Relaxed structures: Si3C

In Si3C, every Si atom was replaced by Ge or Sn. Each began in the structure of Si3C, and the atoms and the lattice relaxed within its symmetry.

Si3C (P3m1), relaxed in r2SCAN+rVV10 (VASP):
{"group": "P3m1", "cell": {"a": 3.395, "c": 5.864}, "sites": [["C", "1a", 0, 0, 0.4351], ["Si", "1a", 0, 0, 0.1083], ["Si", "1b", "1/3", "2/3", 0.5285], ["Si", "1b", "1/3", "2/3", 0.9281]]}

Si3C (P3m1), relaxed in vdW-DF-C09 (SIESTA):
{"group": "P3m1", "cell": {"a": 3.397, "c": 5.938}, "sites": [["C", "1a", 0, 0, 0.4361], ["Si", "1a", 0, 0, 0.1111], ["Si", "1b", "1/3", "2/3", 0.5278], ["Si", "1b", "1/3", "2/3", 0.925]]}

Ge3C (P3m1), relaxed in PBEsol (GPAW):
{"group": "P3m1", "cell": {"a": 3.587, "c": 6.133}, "sites": [["C", "1a", 0, 0, 0.4353], ["Ge", "1a", 0, 0, 0.1077], ["Ge", "1b", "1/3", "2/3", 0.5282], ["Ge", "1b", "1/3", "2/3", 0.9287]]}

Ge3C (P3m1), relaxed in LDA (VASP):
{"group": "P3m1", "cell": {"a": 3.572, "c": 6.103}, "sites": [["C", "1a", 0, 0, 0.435], ["Ge", "1a", 0, 0, 0.1071], ["Ge", "1b", "1/3", "2/3", 0.529], ["Ge", "1b", "1/3", "2/3", 0.9289]]}

Ge3C (P3m1), relaxed in r2SCAN+rVV10 (VASP):
{"group": "P3m1", "cell": {"a": 3.601, "c": 6.098}, "sites": [["C", "1a", 0, 0, 0.4342], ["Ge", "1a", 0, 0, 0.1039], ["Ge", "1b", "1/3", "2/3", 0.5306], ["Ge", "1b", "1/3", "2/3", 0.9312]]}

Ge3C (P3m1), relaxed in vdW-DF-C09 (SIESTA):
{"group": "P3m1", "cell": {"a": 3.632, "c": 6.157}, "sites": [["C", "1a", 0, 0, 0.4344], ["Ge", "1a", 0, 0, 0.1058], ["Ge", "1b", "1/3", "2/3", 0.5291], ["Ge", "1b", "1/3", "2/3", 0.9307]]}

Sn3C (P3m1), unstable to distortion according to a learned potential, relaxed in PBEsol (GPAW):
{"group": "P3m1", "cell": {"a": 3.423, "c": 9.04}, "sites": [["C", "1a", 0, 0, 0.4329], ["Sn", "1a", 0, 0, 0.1933], ["Sn", "1b", "1/3", "2/3", 0.5238], ["Sn", "1b", "1/3", "2/3", 0.8501]]}

Sn3C (P3m1), unstable to distortion according to a learned potential, relaxed in LDA (VASP):
{"group": "P3m1", "cell": {"a": 3.415, "c": 9.009}, "sites": [["C", "1a", 0, 0, 0.4324], ["Sn", "1a", 0, 0, 0.1926], ["Sn", "1b", "1/3", "2/3", 0.5243], ["Sn", "1b", "1/3", "2/3", 0.8507]]}

Sn3C (P3m1), unstable to distortion according to a learned potential, relaxed in r2SCAN+rVV10 (VASP):
{"group": "P3m1", "cell": {"a": 3.439, "c": 9.229}, "sites": [["C", "1a", 0, 0, 0.4337], ["Sn", "1a", 0, 0, 0.199], ["Sn", "1b", "1/3", "2/3", 0.5238], ["Sn", "1b", "1/3", "2/3", 0.8436]]}

Sn3C (P3m1), unstable to distortion according to a learned potential, relaxed in vdW-DF-C09 (SIESTA):
{"group": "P3m1", "cell": {"a": 3.467, "c": 9.143}, "sites": [["C", "1a", 0, 0, 0.4333], ["Sn", "1a", 0, 0, 0.1918], ["Sn", "1b", "1/3", "2/3", 0.5246], ["Sn", "1b", "1/3", "2/3", 0.8503]]}

Ge3C (P3m1), held on the lattice of Si3C, relaxed in PBEsol (GPAW):
{"group": "P3m1", "cell": {"a": 3.367, "c": 5.918}, "sites": [["C", "1a", 0, 0, 0.4399], ["Ge", "1a", 0, 0, 0.1137], ["Ge", "1b", "1/3", "2/3", 0.528], ["Ge", "1b", "1/3", "2/3", 0.9184]]}

Ge3C (P3m1), held on the lattice of Si3C, relaxed in LDA (VASP):
{"group": "P3m1", "cell": {"a": 3.352, "c": 5.881}, "sites": [["C", "1a", 0, 0, 0.4397], ["Ge", "1a", 0, 0, 0.113], ["Ge", "1b", "1/3", "2/3", 0.5287], ["Ge", "1b", "1/3", "2/3", 0.9187]]}

Ge3C (P3m1), held on the lattice of Si3C, relaxed in r2SCAN+rVV10 (VASP):
{"group": "P3m1", "cell": {"a": 3.393, "c": 5.865}, "sites": [["C", "1a", 0, 0, 0.4389], ["Ge", "1a", 0, 0, 0.1089], ["Ge", "1b", "1/3", "2/3", 0.5296], ["Ge", "1b", "1/3", "2/3", 0.9225]]}

Ge3C (P3m1), held on the lattice of Si3C, relaxed in vdW-DF-C09 (SIESTA):
{"group": "P3m1", "cell": {"a": 3.396, "c": 5.939}, "sites": [["C", "1a", 0, 0, 0.4387], ["Ge", "1a", 0, 0, 0.112], ["Ge", "1b", "1/3", "2/3", 0.5287], ["Ge", "1b", "1/3", "2/3", 0.9206]]}
